Relaxed structures: LaAlB2O6

The amount of S in LaAlB2O6 was varied, by putting it in place of one O atom in cells of 70, 40 and 10 atoms. In each cell the atoms and the lattice relaxed.

LaAlB2O6 (R-3), relaxed in LDA (GPAW):
{"group": "R-3", "cell": {"a": 4.768, "c": 15.593}, "sites": [["Al", "3b", 0, 0, 0.5], ["B", "6c", 0, 0, 0.2345], ["La", "3a", 0, 0, 0], ["O", "18f", 0.0202, 0.4166, 0.905]]}

LaAlB2O6 (R-3), relaxed in r2SCAN+D4 (our DFT code):
{"group": "R-3", "cell": {"a": 4.797, "c": 15.761}, "sites": [["Al", "3b", 0, 0, 0.5], ["B", "6c", 0, 0, 0.2343], ["La", "3a", 0, 0, 0], ["O", "18f", 0.0203, 0.4199, 0.9048]]}

S substituting for O in LaAlB2O6 (R-3), 4.17% S, relaxed in PBEsol (our DFT code):
40
Lattice="4.5808 2.8008 -5.1441 4.9676 -2.8134 5.4866 -0.1817 -5.6668 -5.3425" pbc="T T T"
Al 4.414 -0.187 -7.696
O 5.453 -3.822 -6.666
B 4.384 -2.976 -6.725
O 3.099 -3.422 -6.585
O 4.566 -1.623 -6.557
La 4.409 -5.595 -5.276
La 6.542 -1.438 -5.268
La 2.169 -1.517 -5.247
O 1.984 -5.55 -3.836
O 3.694 -3.874 -3.722
O 6.247 -3.213 -3.669
O 4.341 -1.263 -3.716
O 6.573 -5.622 -3.637
B 2.364 -4.236 -3.626
O 6.114 0.327 -3.556
B 7.051 -4.335 -3.512
O 1.424 -3.253 -3.536
B 4.758 0.05 -3.52
O 3.864 1.096 -3.517
O 8.423 -4.192 -3.363
Al 2.387 -7.011 -2.599
Al 4.768 -2.804 -2.523
Al 7.04 -7.081 -2.424
O 3.35 -5.75 -1.485
B 4.72 -5.563 -1.47
O 5.309 -4.317 -1.511
B 2.268 -1.546 -1.467
O 3.258 -2.494 -1.418
O 5.727 -1.555 -1.403
O 2.54 -0.2 -1.387
O 5.543 -6.675 -1.295
O 0.94 -1.959 -1.334
B 7.09 -1.337 -1.33
O 7.603 -0.049 -1.263
O 7.914 -2.438 -1.147
La 0.058 -0.034 -0.016
S 4.35 -4.263 1.29
B 4.978 -2.616 1.684
O 4.141 -1.556 1.732
O 6.328 -2.55 1.77

S substituting for O in LaAlB2O6 (R-3), 4.17% S, relaxed in r2SCAN (our DFT code):
40
Lattice="4.5974 2.8128 -5.1791 4.976 -2.8339 5.5107 -0.1705 -5.6671 -5.3553" pbc="T T T"
Al 4.451 -0.174 -7.736
B 4.41 -2.955 -6.761
O 5.474 -3.803 -6.702
O 3.127 -3.391 -6.639
O 4.605 -1.607 -6.605
La 4.489 -5.599 -5.286
La 2.177 -1.496 -5.274
La 6.583 -1.438 -5.299
O 1.984 -5.557 -3.819
O 3.694 -3.891 -3.731
O 6.253 -3.243 -3.689
O 4.366 -1.272 -3.728
O 6.624 -5.632 -3.638
B 2.366 -4.246 -3.644
O 1.425 -3.268 -3.566
O 6.115 0.332 -3.571
B 7.081 -4.341 -3.524
B 4.766 0.043 -3.544
O 3.862 1.074 -3.547
O 8.445 -4.177 -3.374
Al 2.388 -7.02 -2.601
Al 4.778 -2.824 -2.54
Al 7.076 -7.099 -2.422
O 3.373 -5.797 -1.474
B 4.737 -5.59 -1.473
O 5.302 -4.339 -1.525
B 2.294 -1.535 -1.478
O 3.277 -2.484 -1.434
O 0.969 -1.951 -1.357
O 5.762 -1.603 -1.417
O 2.566 -0.194 -1.402
O 5.576 -6.685 -1.298
B 7.113 -1.352 -1.345
O 7.585 -0.051 -1.277
O 7.967 -2.424 -1.159
La 0.05 -0.036 -0.013
S 4.366 -4.263 1.324
B 4.981 -2.611 1.703
O 4.133 -1.566 1.744
O 6.325 -2.534 1.783

S substituting for O in LaAlB2O6 (R-3), 16.7% S, relaxed in HSE06 (our DFT code):
10
Lattice="2.3928 4.3478 0.0911 -2.4651 4.3899 -0.2442 0.3942 -3.0105 5.6458" pbc="T T T"
S -0.428 4.405 1.202
B 0.248 6.063 1.584
O -0.805 1.723 1.651
O 1.847 2.706 1.849
Al 0.237 2.736 2.877
B 0.187 -0.143 3.919
O 0.573 1.179 3.853
O -1.324 3.269 3.914
O 1.239 3.865 4.097
La 2.462 1.306 5.509

S substituting for O in LaAlB2O6 (R-3), 16.7% S, relaxed in PBEsol (our DFT code):
10
Lattice="2.3995 4.3374 0.0892 -2.4705 4.3787 -0.2446 0.3979 -3.0055 5.5761" pbc="T T T"
S -0.443 4.39 1.18
B 0.253 6.045 1.546
O -0.796 1.706 1.611
O 1.862 2.717 1.816
Al 0.24 2.738 2.837
O 0.577 1.18 3.803
B 0.19 -0.147 3.882
O -1.317 3.256 3.882
O 1.243 3.845 4.069
La 2.46 1.299 5.432

S substituting for O in LaAlB2O6 (R-3), 16.7% S, relaxed in r2SCAN (our DFT code):
10
Lattice="2.4007 4.3585 0.0948 -2.4707 4.399 -0.2392 0.3946 -3.012 5.6217" pbc="T T T"
S -0.43 4.423 1.198
O -0.805 1.732 1.644
B 0.252 6.082 1.578
O 1.853 2.718 1.849
Al 0.238 2.747 2.868
O 0.553 1.186 3.837
B 0.187 -0.143 3.91
O -1.312 3.292 3.908
O 1.25 3.852 4.1
La 2.47 1.314 5.472

S substituting for O in LaAlB2O6 (R-3), 16.7% S, relaxed in LDA (GPAW):
10
Lattice="2.3895 4.3062 0.0859 -2.4598 4.3472 -0.2441 0.3979 -2.9873 5.4872" pbc="T T T"
S -0.445 4.363 1.161
B 0.255 6.006 1.506
O -0.79 1.698 1.569
O 1.862 2.707 1.784
Al 0.241 2.72 2.787
O 0.55 1.165 3.737
B 0.188 -0.155 3.829
O -1.296 3.241 3.829
O 1.248 3.783 4.029
La 2.448 1.288 5.323

S substituting for O in LaAlB2O6 (R-3), 16.7% S, relaxed in r2SCAN+D4 (our DFT code):
10
Lattice="2.399 4.3509 0.0937 -2.4687 4.3912 -0.2384 0.3942 -3.0075 5.5893" pbc="T T T"
S -0.432 4.414 1.193
O -0.803 1.728 1.629
B 0.252 6.07 1.564
O 1.853 2.716 1.834
Al 0.237 2.744 2.85
O 0.549 1.184 3.813
B 0.187 -0.145 3.889
O -1.307 3.287 3.89
O 1.251 3.839 4.083
La 2.466 1.312 5.438
